Computed properties of Hf3Zn2 (P4/mmm)

The starting structure is a calculated one from the Alexandria database (agm005530518).

Method
Our DFT code relaxed the cell in r2SCAN, with our DFT code's soft PAW datasets, plane waves to 500 eV, Gaussian smearing of 0.1 eV. That geometry also served for the hybrid HSE06 (our DFT code). A copy was also relaxed with PBEsol (our DFT code) and the machine-learned potential PET-MAD-S 1.6.

Computing times, on virtual CPUs of a shared AMD EPYC server
Method | k-points | One run
r2SCAN (our DFT code) | 11×11×2 | 93 s on 1 CPU
r2SCAN (VASP) | 11×11×2 | not given
PBEsol (our DFT code) | 11×11×2 | 62 s on 1 CPU
MVS (VASP) | 11×11×2 | not given
r2SCAN+SOC (our DFT code) | 11×11×2 | 2.5 min on 2 CPUs
HSE06 (our DFT code) | 10×10×2 | 45 s on 8 CPUs
PET-MAD-S 1.6 | n/a | under 1 s on 1 CPU
One run is the wall time to compute the 10-atom cell from scratch, at fixed geometry with those k-points, plus any analysis of its bands, orbitals and charges, which differs between methods.

HSE06 tends to make a metal's bands too wide and its moments too large, so a GGA is often nearer to measurement. The density of states is a broadened average over interpolated bands, and can be 20% or more from the value at the Fermi level itself.

Properties
Property | r2SCAN | HSE06 | PBEsol | PET-MAD-S 1.6
Formation energy (eV/atom) | −0.182 | n/a | −0.168 | −0.188
Volume per atom (Å³) | 18.65 | n/a | 18.20 | 18.62
Bulk modulus (GPa) | n/a | n/a | 123 | 110
Density of states at E_F (states/eV per atom) | 0.54 | 0.43 | 0.59 | n/a
Shear modulus (GPa) | n/a | n/a | 51 | 33
Debye temperature from elasticity (K) | n/a | n/a | 260 | 212
Highest phonon at Γ (cm⁻¹) | n/a | n/a | 176 | 169

It has no band gap in r2SCAN, and the states at the Fermi level are mainly Hf d. It has none in HSE06 either.

Stability
At 0 K, PBEsol finds no imaginary vibration at the zone centre.

Structure
Tetragonal, P4/mmm (No. 123), with a = 3.252 Å, c = 17.629 Å
Zn 2h (1/2, 1/2, 0.0940), 2h (1/2, 1/2, 0.2831)
Hf 1a (0, 0, 0), 1d (1/2, 1/2, 1/2), 2g (0, 0, 0.1886), 2g (0, 0, 0.3810)